Relaxed structures: Mo4SSe3Te4

Shear strain was applied to Mo4SSe3Te4 between [010] and [100]. The strain is the decrease of the right angle between them, in hundredths of a radian. Indices refer to the conventional cell of the ordered crystal (Cm). Only the atoms relaxed in the strained cells.

Mo4SSe3Te4 (Cm), relaxed in rev-vdW-DF2 (VASP):
{"group": "Cm", "cell": {"a": 27.83, "b": 3.402, "c": 5.88, "beta": 102.15}, "sites": [["Mo", "2a", 0.1282, 0, 0.8078], ["Mo", "2a", 0.1284, 0.5, 0.2797], ["Mo", "2a", 0.3694, 0, 0.704], ["Mo", "2a", 0.37, 0.5, 0.204], ["S", "2a", 0.1835, 0.5, 0.0139], ["Se", "2a", 0.0658, 0.5, 0.8965], ["Se", "2a", 0.3097, 0, 0.9796], ["Se", "2a", 0.3099, 0.5, 0.4761], ["Te", "2a", 0.0614, 0, 0.3955], ["Te", "2a", 0.196, 0, 0.5301], ["Te", "2a", 0.4388, 0.5, 0.6076], ["Te", "2a", 0.4389, 0, 0.105]]}

Mo4SSe3Te4 (Cm), relaxed in LDA (CP2K):
{"group": "Cm", "cell": {"a": 27.481, "b": 3.372, "c": 5.828, "beta": 102.19}, "sites": [["Mo", "2a", 0.1286, 0, 0.809], ["Mo", "2a", 0.1288, 0.5, 0.2794], ["Mo", "2a", 0.3688, 0, 0.7034], ["Mo", "2a", 0.3695, 0.5, 0.2033], ["S", "2a", 0.1838, 0.5, 0.0144], ["Se", "2a", 0.0661, 0.5, 0.8972], ["Se", "2a", 0.3093, 0, 0.9792], ["Se", "2a", 0.3095, 0.5, 0.4754], ["Te", "2a", 0.0615, 0, 0.3957], ["Te", "2a", 0.1966, 0, 0.5308], ["Te", "2a", 0.4387, 0.5, 0.6074], ["Te", "2a", 0.4388, 0, 0.1048]]}

Mo4SSe3Te4 (Cm), +1.2% shear strain between [010] and [100], relaxed in r2SCAN+rVV10 (VASP):
12
Lattice="3.4084 0.0206 0 0.0074 1.2389 5.7645 -1.7804 -12.803 5.7845" pbc="T T T"
Mo 1.691 -3.291 1.714
Te -0.023 -1.269 2.276
Se -0.006 -4.66 3.022
Mo -0.007 -2.667 4.596
Te 1.688 -0.634 5.172
S -0.069 -7.682 5.701
Se 1.706 -4.037 5.887
Se -0.052 -10.783 6.368
Mo 1.644 -8.943 6.884
Te 1.639 -6.729 8.49
Te 1.657 -10.273 9.256
Mo -0.056 -8.292 9.93

Mo4SSe3Te4 (Cm), +1.2% shear strain between [010] and [100], relaxed in rev-vdW-DF2 (VASP):
12
Lattice="3.4015 0.0204 0 0.0074 1.2373 5.7487 -1.7768 -12.6872 5.7475" pbc="T T T"
Mo 1.687 -3.255 1.704
Te -0.023 -1.215 2.258
Se -0.005 -4.64 3.015
Mo -0.006 -2.63 4.579
Te 1.685 -0.58 5.148
S -0.069 -7.59 5.664
Se 1.703 -4.019 5.869
Se -0.052 -10.722 6.339
Mo 1.64 -8.864 6.849
Te 1.636 -6.635 8.446
Te 1.653 -10.212 9.219
Mo -0.056 -8.215 9.885

Mo4SSe3Te4 (Cm), +1.2% shear strain between [010] and [100], relaxed in LDA (CP2K):
12
Lattice="3.3724 0.0201 0 0.0074 1.2234 5.6987 -1.7616 -12.5228 5.6928" pbc="T T T"
Mo 1.672 -3.23 1.69
Te -0.023 -1.205 2.24
Se -0.006 -4.593 2.987
Mo -0.007 -2.61 4.54
Te 1.67 -0.575 5.104
S -0.068 -7.481 5.613
Se 1.688 -3.979 5.815
Se -0.051 -10.571 6.277
Mo 1.626 -8.737 6.781
Te 1.623 -6.527 8.369
Te 1.64 -10.074 9.135
Mo -0.055 -8.093 9.8

Mo4SSe3Te4 (Cm), +2.4% shear strain between [010] and [100], relaxed in r2SCAN+rVV10 (VASP):
12
Lattice="3.4084 0.0412 -0.0001 0.0149 1.2389 5.7645 -1.8566 -12.8133 5.7845" pbc="T T T"
Mo 1.678 -3.279 1.72
Te -0.045 -1.267 2.282
Se -0.01 -4.658 3.027
Mo -0.014 -2.665 4.602
Te 1.672 -0.622 5.177
S -0.139 -7.684 5.695
Se 1.709 -4.024 5.892
Se -0.104 -10.785 6.362
Mo 1.582 -8.935 6.878
Te 1.574 -6.721 8.484
Te 1.61 -10.264 9.25
Mo -0.112 -8.294 9.925

Mo4SSe3Te4 (Cm), +2.4% shear strain between [010] and [100], relaxed in rev-vdW-DF2 (VASP):
12
Lattice="3.4015 0.0408 0 0.0148 1.2373 5.7487 -1.8529 -12.6974 5.7475" pbc="T T T"
Mo 1.676 -3.243 1.71
Te -0.044 -1.213 2.264
Se -0.009 -4.638 3.021
Mo -0.011 -2.627 4.584
Te 1.671 -0.567 5.154
S -0.14 -7.593 5.659
Se 1.708 -4.006 5.874
Se -0.106 -10.724 6.334
Mo 1.577 -8.856 6.844
Te 1.57 -6.627 8.44
Te 1.605 -10.204 9.214
Mo -0.113 -8.217 9.88

Mo4SSe3Te4 (Cm), +2.4% shear strain between [010] and [100], relaxed in LDA (CP2K):
12
Lattice="3.3724 0.0403 0 0.0147 1.2234 5.6987 -1.837 -12.5329 5.6928" pbc="T T T"
Mo 1.658 -3.219 1.696
Te -0.047 -1.203 2.245
Se -0.012 -4.59 2.993
Mo -0.014 -2.608 4.546
Te 1.654 -0.564 5.11
S -0.136 -7.483 5.607
Se 1.69 -3.967 5.82
Se -0.102 -10.572 6.271
Mo 1.566 -8.729 6.775
Te 1.559 -6.519 8.363
Te 1.594 -10.065 9.129
Mo -0.11 -8.095 9.794

Mo4SSe3Te4 (Cm), +3.6% shear strain between [010] and [100], relaxed in r2SCAN+rVV10 (VASP):
12
Lattice="3.4084 0.0617 -0.0001 0.0223 1.2389 5.7645 -1.9329 -12.8236 5.7845" pbc="T T T"
Mo 1.666 -3.265 1.73
Te -0.067 -1.264 2.292
Se -0.014 -4.653 3.038
Mo -0.019 -2.661 4.612
Te 1.657 -0.608 5.188
S -0.21 -7.689 5.685
Se 1.713 -4.01 5.902
Se -0.158 -10.789 6.352
Mo 1.52 -8.929 6.868
Te 1.507 -6.715 8.474
Te 1.561 -10.257 9.24
Mo -0.17 -8.297 9.915

Mo4SSe3Te4 (Cm), +3.6% shear strain between [010] and [100], relaxed in rev-vdW-DF2 (VASP):
12
Lattice="3.4015 0.0612 0 0.0223 1.2373 5.7487 -1.9289 -12.7076 5.7475" pbc="T T T"
Mo 1.667 -3.229 1.719
Te -0.062 -1.21 2.273
Se -0.01 -4.633 3.031
Mo -0.014 -2.623 4.594
Te 1.659 -0.553 5.163
S -0.214 -7.597 5.65
Se 1.715 -3.992 5.883
Se -0.162 -10.728 6.324
Mo 1.512 -8.85 6.834
Te 1.5 -6.622 8.431
Te 1.553 -10.197 9.204
Mo -0.174 -8.221 9.871

Mo4SSe3Te4 (Cm), +3.6% shear strain between [010] and [100], relaxed in LDA (CP2K):
12
Lattice="3.3724 0.0604 0 0.0221 1.2234 5.6987 -1.9124 -12.543 5.6928" pbc="T T T"
Mo 1.645 -3.206 1.705
Te -0.069 -1.202 2.254
Se -0.017 -4.587 3.002
Mo -0.02 -2.605 4.555
Te 1.638 -0.551 5.119
S -0.205 -7.486 5.598
Se 1.693 -3.954 5.829
Se -0.154 -10.575 6.262
Mo 1.506 -8.722 6.766
Te 1.494 -6.513 8.354
Te 1.547 -10.057 9.119
Mo -0.165 -8.097 9.785
